Relaxed structures: Co4Ga3Sn

In Co4Ga3Sn, one Sn atom in 4 was replaced by Al, Si or Sb. All runs used one cell of 32 atoms, in which the atoms and the lattice relaxed.

Co4Ga3Sn (R-3m), spin-polarized, relaxed in r2SCAN+rVV10:
{"group": "R-3m", "cell": {"a": 4.108, "c": 20.365}, "sites": [["Co", "6c", 0, 0, 0.1209], ["Co", "6c", 0, 0, 0.3733], ["Ga", "3a", 0, 0, 0], ["Ga", "6c", 0, 0, 0.254], ["Sn", "3b", 0, 0, 0.5]]}

Al substituting for Sn in Co4Ga3Sn (R-3m), 1 in 4, spin-polarized, relaxed in r2SCAN (doubtful):
{"group": "R-3m", "cell": {"a": 8.22, "c": 20.221}, "sites": [["Al", "3b", 0, 0, 0.5], ["Co", "6c", 0, 0, 0.1203], ["Co", "6c", 0, 0, 0.3747], ["Co", "18h", 0.0023, 0.5012, 0.3724], ["Co", "18h", 0.0084, 0.5042, 0.1224], ["Ga", "3a", 0, 0, 0], ["Ga", "6c", 0, 0, 0.253], ["Ga", "9e", 0, 0.5, 0], ["Ga", "18h", 0.0047, 0.5023, 0.2516], ["Sn", "9d", 0, 0.5, 0.5]]}

Al substituting for Sn in Co4Ga3Sn (R-3m), 1 in 4, spin-polarized, relaxed in PBEsol:
{"group": "R-3m", "cell": {"a": 8.169, "c": 20.121}, "sites": [["Al", "3b", 0, 0, 0.5], ["Co", "6c", 0, 0, 0.1199], ["Co", "6c", 0, 0, 0.3747], ["Co", "18h", 0.0007, 0.5003, 0.3726], ["Co", "18h", 0.0064, 0.5032, 0.1224], ["Ga", "3a", 0, 0, 0], ["Ga", "6c", 0, 0, 0.2535], ["Ga", "9e", 0, 0.5, 0], ["Ga", "18h", 0.0059, 0.5029, 0.2516], ["Sn", "9d", 0, 0.5, 0.5]]}

Al substituting for Sn in Co4Ga3Sn (R-3m), 1 in 4, spin-polarized, relaxed in r2SCAN+rVV10 (doubtful):
{"group": "R-3m", "cell": {"a": 8.189, "c": 20.146}, "sites": [["Al", "3a", 0, 0, 0], ["Co", "6c", 0, 0, 0.1254], ["Co", "6c", 0, 0, 0.3796], ["Co", "18h", 0.0023, 0.5012, 0.8724], ["Co", "18h", 0.0083, 0.5042, 0.6225], ["Ga", "3b", 0, 0, 0.5], ["Ga", "6c", 0, 0, 0.2471], ["Ga", "9d", 0, 0.5, 0.5], ["Ga", "18h", 0.0046, 0.5023, 0.7516], ["Sn", "9e", 0, 0.5, 0]]}

Si substituting for Sn in Co4Ga3Sn (R-3m), 1 in 4, spin-polarized, relaxed in r2SCAN (doubtful):
{"group": "R-3m", "cell": {"a": 8.202, "c": 20.177}, "sites": [["Co", "6c", 0, 0, 0.1209], ["Co", "6c", 0, 0, 0.3773], ["Co", "18h", 0.0043, 0.5021, 0.3729], ["Co", "18h", 0.0205, 0.5102, 0.1244], ["Ga", "3a", 0, 0, 0], ["Ga", "6c", 0, 0, 0.2532], ["Ga", "9e", 0, 0.5, 0], ["Ga", "18h", 0.0007, 0.5004, 0.2529], ["Si", "3b", 0, 0, 0.5], ["Sn", "9d", 0, 0.5, 0.5]]}

Si substituting for Sn in Co4Ga3Sn (R-3m), 1 in 4, spin-polarized, relaxed in PBEsol:
{"group": "R-3m", "cell": {"a": 8.162, "c": 20.084}, "sites": [["Co", "6c", 0, 0, 0.1205], ["Co", "6c", 0, 0, 0.3771], ["Co", "18h", 0.0038, 0.5019, 0.373], ["Co", "18h", 0.02, 0.51, 0.1245], ["Ga", "3a", 0, 0, 0], ["Ga", "6c", 0, 0, 0.2533], ["Ga", "9e", 0, 0.5, 0], ["Ga", "18h", 0.0012, 0.5006, 0.2529], ["Si", "3b", 0, 0, 0.5], ["Sn", "9d", 0, 0.5, 0.5]]}

Si substituting for Sn in Co4Ga3Sn (R-3m), 1 in 4, spin-polarized, relaxed in r2SCAN+rVV10:
{"group": "R-3m", "cell": {"a": 8.172, "c": 20.101}, "sites": [["Co", "6c", 0, 0, 0.121], ["Co", "6c", 0, 0, 0.3773], ["Co", "18h", 0.0039, 0.502, 0.3729], ["Co", "18h", 0.0198, 0.5099, 0.1244], ["Ga", "3a", 0, 0, 0], ["Ga", "6c", 0, 0, 0.2533], ["Ga", "9e", 0, 0.5, 0], ["Ga", "18h", 0.0009, 0.5005, 0.2528], ["Si", "3b", 0, 0, 0.5], ["Sn", "9d", 0, 0.5, 0.5]]}

Sb substituting for Sn in Co4Ga3Sn (R-3m), 1 in 4, spin-polarized, relaxed in r2SCAN:
{"group": "R-3m", "cell": {"a": 8.241, "c": 20.499}, "sites": [["Co", "6c", 0, 0, 0.1254], ["Co", "6c", 0, 0, 0.3791], ["Co", "18h", 0.0012, 0.5006, 0.8738], ["Co", "18h", 0.0043, 0.5021, 0.6213], ["Ga", "3b", 0, 0, 0.5], ["Ga", "6c", 0, 0, 0.2457], ["Ga", "9d", 0, 0.5, 0.5], ["Ga", "18h", 0.0029, 0.5015, 0.2447], ["Sb", "3a", 0, 0, 0], ["Sn", "9e", 0, 0.5, 0]]}

Sb substituting for Sn in Co4Ga3Sn (R-3m), 1 in 4, spin-polarized, relaxed in PBEsol:
{"group": "R-3m", "cell": {"a": 8.191, "c": 20.444}, "sites": [["Co", "6c", 0, 0, 0.1259], ["Co", "6c", 0, 0, 0.3801], ["Co", "18h", 0.0015, 0.5008, 0.8734], ["Co", "18h", 0.0047, 0.5023, 0.6202], ["Ga", "3b", 0, 0, 0.5], ["Ga", "6c", 0, 0, 0.2462], ["Ga", "9d", 0, 0.5, 0.5], ["Ga", "18h", 0.0029, 0.5015, 0.245], ["Sb", "3a", 0, 0, 0], ["Sn", "9e", 0, 0.5, 0]]}

Sb substituting for Sn in Co4Ga3Sn (R-3m), 1 in 4, spin-polarized, relaxed in r2SCAN+rVV10:
{"group": "R-3m", "cell": {"a": 8.216, "c": 20.391}, "sites": [["Co", "6c", 0, 0, 0.1254], ["Co", "6c", 0, 0, 0.3788], ["Co", "18h", 0.0012, 0.5006, 0.8737], ["Co", "18h", 0.0042, 0.5021, 0.6215], ["Ga", "3b", 0, 0, 0.5], ["Ga", "6c", 0, 0, 0.2459], ["Ga", "9d", 0, 0.5, 0.5], ["Ga", "18h", 0.0029, 0.5015, 0.245], ["Sb", "3a", 0, 0, 0], ["Sn", "9e", 0, 0.5, 0]]}
